Relaxed structures: MgCd2ZnTe4

In MgCd2ZnTe4, a fraction x of the Te atoms was replaced by S. Every composition used one cell of 8 atoms with 4 of these sites, and the atoms and the lattice relaxed.

MgCd2ZnTe4 (P-42m), relaxed in HSE06 (VASP):
{"group": "P-42m", "cell": {"a": 6.438, "c": 6.417}, "sites": [["Cd", "2f", 0, 0.5, 0.5], ["Mg", "1d", 0.5, 0.5, 0], ["Te", "4n", 0.2429, 0.2429, 0.237], ["Zn", "1a", 0, 0, 0]]}

MgCd2ZnTe4 (P-42m), relaxed in SCAN+rVV10 (VASP):
{"group": "P-42m", "cell": {"a": 6.389, "c": 6.343}, "sites": [["Cd", "2f", 0, 0.5, 0.5], ["Mg", "1d", 0.5, 0.5, 0], ["Te", "4n", 0.2417, 0.2417, 0.2365], ["Zn", "1a", 0, 0, 0]]}

MgCd2ZnTe4 (P-42m), relaxed in LDA (SIESTA):
{"group": "P-42m", "cell": {"a": 6.336, "c": 6.299}, "sites": [["Cd", "2f", 0, 0.5, 0.5], ["Mg", "1d", 0.5, 0.5, 0], ["Te", "4n", 0.2416, 0.2416, 0.2389], ["Zn", "1a", 0, 0, 0]]}

MgCd2ZnTe3S (Cm), relaxed in HSE06 (VASP):
{"group": "Cm", "cell": {"a": 8.83, "b": 8.854, "c": 6.24, "beta": 90.6}, "sites": [["Cd", "4b", 0.2502, 0.2399, 0.4848], ["Mg", "2a", 0.4757, 0, 0.0211], ["S", "2a", 0.2419, 0, 0.2383], ["Te", "2a", 0.2577, 0.5, 0.2292], ["Te", "4b", 0.0028, 0.2451, 0.7647], ["Zn", "2a", 0.0186, 0, 0.0123]]}

MgCd2ZnTe3S (Cm), relaxed in PBEsol (Quantum ESPRESSO):
{"group": "Cm", "cell": {"a": 8.778, "b": 8.773, "c": 6.173, "beta": 90.83}, "sites": [["Cd", "4b", 0.249, 0.2595, 0.5156], ["Mg", "2a", 0.0268, 0.5, 0.9771], ["S", "2a", 0.2612, 0.5, 0.7592], ["Te", "2a", 0.2412, 0, 0.774], ["Te", "4b", 0.4959, 0.2555, 0.2355], ["Zn", "2a", 0.4811, 0.5, 0.9875]]}

MgCd2ZnTe3S (Cm), relaxed in r2SCAN (VASP):
{"group": "Cm", "cell": {"a": 8.814, "b": 8.841, "c": 6.231, "beta": 90.63}, "sites": [["Cd", "4b", 0.2502, 0.2394, 0.4846], ["Mg", "2a", 0.4756, 0, 0.0218], ["S", "2a", 0.2409, 0, 0.2369], ["Te", "2a", 0.2586, 0.5, 0.2289], ["Te", "4b", 0.003, 0.2446, 0.7656], ["Zn", "2a", 0.0186, 0, 0.012]]}

MgCd2ZnTe3S (Cm), relaxed in SCAN+rVV10 (VASP):
{"group": "Cm", "cell": {"a": 8.764, "b": 8.787, "c": 6.176, "beta": 90.63}, "sites": [["Cd", "4b", 0.2505, 0.24, 0.4847], ["Mg", "2a", 0.4749, 0, 0.0223], ["S", "2a", 0.2402, 0, 0.2377], ["Te", "2a", 0.2589, 0.5, 0.2281], ["Te", "4b", 0.0033, 0.2443, 0.7652], ["Zn", "2a", 0.0184, 0, 0.0121]]}

MgCd2ZnTe3S (Cm), relaxed in LDA (SIESTA):
{"group": "Cm", "cell": {"a": 8.729, "b": 8.694, "c": 6.121, "beta": 90.86}, "sites": [["Cd", "4b", 0.2491, 0.2596, 0.5157], ["Mg", "2a", 0.027, 0.5, 0.9759], ["S", "2a", 0.2614, 0.5, 0.7562], ["Te", "2a", 0.2411, 0, 0.774], ["Te", "4b", 0.4959, 0.255, 0.2374], ["Zn", "2a", 0.4805, 0.5, 0.9876]]}

MgCd2ZnTe2S2 (Cmm2), relaxed in PBEsol (Quantum ESPRESSO):
{"group": "Cmm2", "cell": {"a": 8.506, "b": 8.588, "c": 5.96}, "sites": [["Cd", "4c", 0.25, 0.25, 0.5326], ["Mg", "2b", 0, 0.5, 0.9565], ["S", "4d", 0.239, 0, 0.7669], ["Te", "4e", 0, 0.246, 0.2344], ["Zn", "2a", 0, 0, 0.9757]]}

MgCd2ZnTe2S2 (Cmm2), relaxed in r2SCAN (VASP):
{"group": "Cmm2", "cell": {"a": 8.536, "b": 8.663, "c": 6.012}, "sites": [["Cd", "4c", 0.25, 0.25, 0.532], ["Mg", "2b", 0, 0.5, 0.9595], ["S", "4d", 0.241, 0, 0.7675], ["Te", "4e", 0, 0.2457, 0.2328], ["Zn", "2a", 0, 0, 0.9757]]}

MgCd2ZnTe2S2 (Cmm2), relaxed in SCAN+rVV10 (VASP):
{"group": "Cmm2", "cell": {"a": 8.493, "b": 8.602, "c": 5.976}, "sites": [["Cd", "4c", 0.25, 0.25, 0.5314], ["Mg", "2b", 0, 0.5, 0.9604], ["S", "4d", 0.2408, 0, 0.7682], ["Te", "4e", 0, 0.2448, 0.2337], ["Zn", "2a", 0, 0, 0.973]]}

MgCd2ZnTe2S2 (Cmm2), relaxed in LDA (SIESTA):
{"group": "Cmm2", "cell": {"a": 8.456, "b": 8.511, "c": 5.915}, "sites": [["Cd", "4c", 0.25, 0.25, 0.5328], ["Mg", "2b", 0, 0.5, 0.9567], ["S", "4d", 0.239, 0, 0.7651], ["Te", "4e", 0, 0.2463, 0.2363], ["Zn", "2a", 0, 0, 0.975]]}

MgCd2ZnTeS3 (Cm), relaxed in PBEsol (Quantum ESPRESSO):
{"group": "Cm", "cell": {"a": 8.309, "b": 8.226, "c": 5.831, "beta": 90.61}, "sites": [["Cd", "4b", 0.2498, 0.2388, 0.5165], ["Mg", "2a", 0.4779, 0, 0.9812], ["S", "2a", 0.2435, 0, 0.2341], ["S", "4b", 0.0026, 0.2412, 0.7677], ["Te", "2a", 0.2564, 0.5, 0.2281], ["Zn", "2a", 0.0173, 0, 0.9882]]}

MgCd2ZnTeS3 (Cm), relaxed in r2SCAN (VASP):
{"group": "Cm", "cell": {"a": 8.36, "b": 8.262, "c": 5.883, "beta": 90.42}, "sites": [["Cd", "4b", 0.2498, 0.2381, 0.5161], ["Mg", "2a", 0.4796, 0, 0.9824], ["S", "2a", 0.2443, 0, 0.2301], ["S", "4b", 0.002, 0.2426, 0.7689], ["Te", "2a", 0.2562, 0.5, 0.2293], ["Zn", "2a", 0.0162, 0, 0.9884]]}

MgCd2ZnTeS3 (Cm), relaxed in SCAN+rVV10 (VASP):
{"group": "Cm", "cell": {"a": 8.321, "b": 8.223, "c": 5.838, "beta": 90.49}, "sites": [["Cd", "4b", 0.2497, 0.2388, 0.5158], ["Mg", "2a", 0.479, 0, 0.9802], ["S", "2a", 0.2448, 0, 0.2308], ["S", "4b", 0.0022, 0.2417, 0.769], ["Te", "2a", 0.256, 0.5, 0.2286], ["Zn", "2a", 0.0164, 0, 0.9908]]}

MgCd2ZnTeS3 (Cm), relaxed in LDA (SIESTA):
{"group": "Cm", "cell": {"a": 8.25, "b": 8.172, "c": 5.784, "beta": 90.68}, "sites": [["Cd", "4b", 0.2499, 0.238, 0.5165], ["Mg", "2a", 0.4785, 0, 0.9812], ["S", "2a", 0.2437, 0, 0.2359], ["S", "4b", 0.0027, 0.2412, 0.7658], ["Te", "2a", 0.2561, 0.5, 0.2301], ["Zn", "2a", 0.0165, 0, 0.9882]]}

MgCd2ZnS4 (P-42m), relaxed in HSE06 (VASP):
{"group": "P-42m", "cell": {"a": 5.71, "c": 5.718}, "sites": [["Cd", "2f", 0, 0.5, 0.5], ["Mg", "1d", 0.5, 0.5, 0], ["S", "4n", 0.2442, 0.2442, 0.2307], ["Zn", "1a", 0, 0, 0]]}

MgCd2ZnS4 (P-42m), relaxed in SCAN+rVV10 (VASP):
{"group": "P-42m", "cell": {"a": 5.662, "c": 5.671}, "sites": [["Cd", "2f", 0, 0.5, 0.5], ["Mg", "1d", 0.5, 0.5, 0], ["S", "4n", 0.243, 0.243, 0.2293], ["Zn", "1a", 0, 0, 0]]}

MgCd2ZnS4 (P-42m), relaxed in LDA (SIESTA):
{"group": "P-42m", "cell": {"a": 5.632, "c": 5.617}, "sites": [["Cd", "2f", 0, 0.5, 0.5], ["Mg", "1d", 0.5, 0.5, 0], ["S", "4n", 0.2424, 0.2424, 0.2329], ["Zn", "1a", 0, 0, 0]]}
